Computed properties of Ru2CoPdSi8 (R3m)

This crystal was derived from Ru2CoNiSi8 (R3m; itself made from CoSi2 by substitution) by replacing Ni by Pd.

Method
Structure relaxed by PBEsol in the program VASP. Relaxed separately: the machine-learned potential MACE-MPA-0.

Computing times, on virtual CPUs of a shared server
Method | k-points | One run
PBEsol (VASP) | 9×9×9 | 2.7 min on 4 CPUs
MACE-MPA-0 | n/a | under 1 s on 1 CPU
One run is the wall time to compute the 12-atom cell from scratch, at fixed geometry with those k-points, plus any analysis of its bands, orbitals and charges, which differs between methods.

A machine-learned potential finds that this structure, once disturbed, distorts and gains at least 40 meV per atom. The density of states is a broadened average over interpolated bands, and can be 20% or more from the value at the Fermi level itself. The properties listed below are for a state with no moment on Co.

Structure
data_Ru2CoPdSi8
_symmetry_space_group_name_H-M 'R3m'
_symmetry_Int_Tables_number 160
_cell_length_a 3.786
_cell_length_b 3.786
_cell_length_c 41.725
_cell_angle_alpha 90
_cell_angle_beta 90
_cell_angle_gamma 120
loop_
_atom_site_label
_atom_site_fract_x
_atom_site_fract_y
_atom_site_fract_z
Si1 0 0 0.0653
Si2 0 0 0.6964
Si3 0 0 0.8046
Si4 0 0 0.4374
Si5 0 0 0.5564
Si6 0 0 0.1908
Si7 0 0 0.3082
Si8 0 0 0.9411
Co1 0 0 0.7499
Pd1 0 0 0.0026
Ru1 0 0 0.4972
Ru2 0 0 0.2501

Properties
Property | PBEsol | MACE-MPA-0
Formation energy (eV/atom) | −0.392 | −0.303
Volume per atom (Å³) | 14.39 | 14.90
Bulk modulus (GPa) | n/a | 156
Density of states within 0.4 eV of E_F (states/eV per atom) | 0.37 | n/a

It has no band gap in PBEsol, and the states at the Fermi level are mainly Ru d and Si p.

Stability
At 0 K, MACE-MPA-0 finds it unstable, with imaginary vibration in a supercell of 48 atoms (down to 83i cm⁻¹).